Computed properties of Hf2SiN4 (Fd-3m)

Hf2SiN4 was built from Ge2SiN4 (Fd-3m; itself made from Ge3N4 by substitution) by replacing Ge by Hf.

How was it computed?
The geometry is from r2SCAN (VASP, 520 eV cutoff) under symmetry constraints. Values from PBEsol (VASP) and the machine-learned potential MACE-MPA-0 follow a separate relaxation.

Computing times, on virtual CPUs of a shared Intel Xeon server
Method | k-points | One run
r2SCAN (VASP) | 6×6×6 | not given
PBEsol (VASP) | 6×6×6 | not given
rSCAN (GPAW) | 6×6×6 | 5.4 min on 8 CPUs
HSEsol (VASP) | 4×4×4 | not given
MACE-MPA-0 | n/a | under 1 s on 1 CPU
One run is the wall time to compute the 14-atom cell from scratch, at fixed geometry with those k-points, plus any analysis of its bands, orbitals and charges, which differs between methods.

Where are the atoms?
{"space_group": "Fd-3m (No. 227, origin choice 1)", "abc_angstrom": [8.624, 8.624, 8.624], "angles": [90, 90, 90], "sites": [["N", "32e", 0.1222, 0.1222, 0.3778], ["Si", "8b", 0, 0, 0.5], ["Hf", "16c", 0.125, 0.125, 0.125]]}

Hf has 6 N at 2.18 Å; Si has 4 N at 1.83 Å.

What does the calculation predict?
Formation energy (eV/atom): r2SCAN gives −1.514, PBEsol gives −1.416, MACE-MPA-0 gives −1.357
Volume per atom (Å³): r2SCAN gives 11.45, PBEsol gives 11.39, MACE-MPA-0 gives 11.55
Bulk modulus (GPa): r2SCAN gives 257, PBEsol gives 251, MACE-MPA-0 gives 259
Shear modulus (GPa): r2SCAN gives 162, PBEsol gives 147, MACE-MPA-0 gives 149
Debye temperature from elasticity (K): r2SCAN gives 617, PBEsol gives 588, MACE-MPA-0 gives 594
Highest TO phonon at Γ (cm⁻¹): MACE-MPA-0 gives 790

It has no band gap in r2SCAN.

What is known of its stability?
At 0 K, PBEsol in the program Quantum ESPRESSO finds no imaginary vibration at the zone centre, though MACE-MPA-0 finds a vibration that is very soft or unstable.